Relaxed structures: FeCo2Ga

In FeCo2Ga, one Ga atom in 8 was replaced by Al or Ge. All runs used one cell of 32 atoms, in which the atoms and the lattice relaxed.

Al substituting for Ga in FeCo2Ga (Fm-3m), 1 in 8, spin-polarized, relaxed in r2SCAN:
{"group": "Fm-3m", "cell": {"a": 11.34}, "sites": [["Al", "4b", 0, 0, 0.5], ["Co", "32f", 0.1248, 0.1248, 0.3752], ["Co", "32f", 0.125, 0.125, 0.125], ["Fe", "8c", 0.25, 0.25, 0.25], ["Fe", "24e", 0, 0, 0.2504], ["Ga", "4a", 0, 0, 0], ["Ga", "24d", 0, 0.25, 0.25]]}

Al substituting for Ga in FeCo2Ga (Fm-3m), 1 in 8, spin-polarized, relaxed in PBEsol:
{"group": "Fm-3m", "cell": {"a": 11.271}, "sites": [["Al", "4b", 0, 0, 0.5], ["Co", "32f", 0.1248, 0.1248, 0.3752], ["Co", "32f", 0.125, 0.125, 0.125], ["Fe", "8c", 0.25, 0.25, 0.25], ["Fe", "24e", 0, 0, 0.2503], ["Ga", "4a", 0, 0, 0], ["Ga", "24d", 0, 0.25, 0.25]]}

Ge substituting for Ga in FeCo2Ga (Fm-3m), 1 in 8, spin-polarized, relaxed in r2SCAN:
{"group": "Fm-3m", "cell": {"a": 11.344}, "sites": [["Co", "32f", 0.1241, 0.1241, 0.3759], ["Co", "32f", 0.1252, 0.1252, 0.1252], ["Fe", "8c", 0.25, 0.25, 0.25], ["Fe", "24e", 0, 0, 0.2487], ["Ga", "4a", 0, 0, 0], ["Ga", "24d", 0, 0.25, 0.25], ["Ge", "4b", 0, 0, 0.5]]}

Ge substituting for Ga in FeCo2Ga (Fm-3m), 1 in 8, spin-polarized, relaxed in PBEsol:
{"group": "Fm-3m", "cell": {"a": 11.278}, "sites": [["Co", "32f", 0.1241, 0.1241, 0.3759], ["Co", "32f", 0.1253, 0.1253, 0.1253], ["Fe", "8c", 0.25, 0.25, 0.25], ["Fe", "24e", 0, 0, 0.2486], ["Ga", "4a", 0, 0, 0], ["Ga", "24d", 0, 0.25, 0.25], ["Ge", "4b", 0, 0, 0.5]]}
